Relaxed structures: PbS

Films of PbS with (010) faces were cut to different thicknesses. Each has the bulk's composition, and bare surfaces. The in-plane lattice was held at the bulk's, and all atoms relaxed.

PbS (P21/m), relaxed in PBEsol (our DFT code):
{"group": "P2_1/m", "cell": {"a": 5.861, "b": 4.001, "c": 9.79, "beta": 94.47}, "sites": [["Pb", "2e", 0.2313, 0.75, 0.398], ["Pb", "2e", 0.2429, 0.25, 0.8912], ["S", "2e", 0.0606, 0.25, 0.1592], ["S", "2e", 0.258, 0.25, 0.5928]]}

The (010) surface of PbS (P21/m), 4.0 Å film, relaxed in PBEsol (our DFT code):
8
Lattice="9.7902 -0.0202 0 -0.4341 5.8446 0 0 0 14.999" pbc="T T F"
Pb 5.78 4.286 6.601
Pb 0.903 4.492 6.66
S 5.989 1.477 7.026
S 1.16 1.409 7.057
S 8.196 4.415 7.942
S 3.367 4.348 7.973
Pb 8.453 1.333 8.339
Pb 3.576 1.538 8.398

The (010) surface of PbS (P21/m), 4.0 Å film, relaxed in r2SCAN (VASP) (doubtful):
8
Lattice="10.1497 0.356 0 -0.2252 5.9384 0 0 0 14.999" pbc="T T F"
Pb 6.198 4.453 6.608
Pb 1.105 4.721 6.608
S 1.231 1.439 7.153
S 6.298 1.798 7.157
S 3.626 4.497 7.842
S 8.693 4.855 7.846
Pb 8.82 1.574 8.391
Pb 3.726 1.842 8.391

The (010) surface of PbS (P21/m), 6.0 Å film, relaxed in PBEsol (our DFT code):
12
Lattice="9.7902 -0.0202 0 -0.4341 5.8446 0 0 0 16.9981" pbc="T T F"
S 0.236 5.823 6.233
S 6.036 1.601 6.409
Pb 5.758 4.557 6.496
Pb 8.729 1.676 6.954
Pb 4.362 1.478 8.499
S 3.924 4.409 8.499
Pb 0.588 4.543 8.499
S 7.546 4.966 8.499
Pb 8.729 1.676 10.044
Pb 5.758 4.557 10.502
S 6.036 1.601 10.589
S 0.236 5.823 10.765

The (010) surface of PbS (P21/m), 6.0 Å film, relaxed in r2SCAN (VASP):
12
Lattice="10.1497 0.356 0 -0.2252 5.9384 0 0 0 16.9981" pbc="T T F"
S 0.396 5.844 6.218
S 6.313 1.848 6.398
Pb 6.217 4.955 6.485
Pb 9.034 1.97 6.933
Pb 4.634 1.835 8.499
Pb 0.717 4.561 8.499
S 4.407 4.781 8.499
S 8.036 5.334 8.499
Pb 9.034 1.97 10.065
Pb 6.217 4.955 10.513
S 6.313 1.848 10.6
S 0.396 5.844 10.78

The (010) surface of PbS (P21/m), 8.0 Å film, relaxed in PBEsol (our DFT code):
16
Lattice="9.7902 -0.0202 0 -0.4341 5.8446 0 0 0 18.9971" pbc="T T F"
S 6.169 1.875 6.709
Pb 6.035 4.896 6.652
S 0.351 2.515 7.264
Pb 1.048 0.046 7.65
Pb 3.997 1.643 8.194
S 4.069 4.443 8.42
S 7.912 5.135 8.605
Pb 7.968 2.275 8.793
Pb 1.388 3.549 10.204
S 1.444 0.689 10.392
S 5.287 1.382 10.577
Pb 5.359 4.181 10.803
Pb 8.308 5.779 11.347
S 9.005 3.309 11.733
Pb 3.321 0.928 12.345
S 3.187 3.949 12.288

The (010) surface of PbS (P21/m), 8.0 Å film, relaxed in r2SCAN (VASP):
16
Lattice="10.1497 0.356 0 -0.2252 5.9384 0 0 0 18.9971" pbc="T T F"
Pb 6.624 5.249 6.691
S 6.473 2.022 6.8
S 0.188 2.283 6.883
Pb 0.858 5.92 7.586
Pb 4.214 1.902 8.186
S 4.565 4.712 8.373
Pb 8.431 2.518 8.667
S 8.55 5.449 8.664
S 1.375 0.845 10.333
Pb 1.493 3.776 10.33
S 5.359 1.583 10.624
Pb 5.711 4.392 10.811
Pb 9.066 0.374 11.411
S 9.737 4.011 12.114
S 3.451 4.272 12.197
Pb 3.301 1.046 12.307
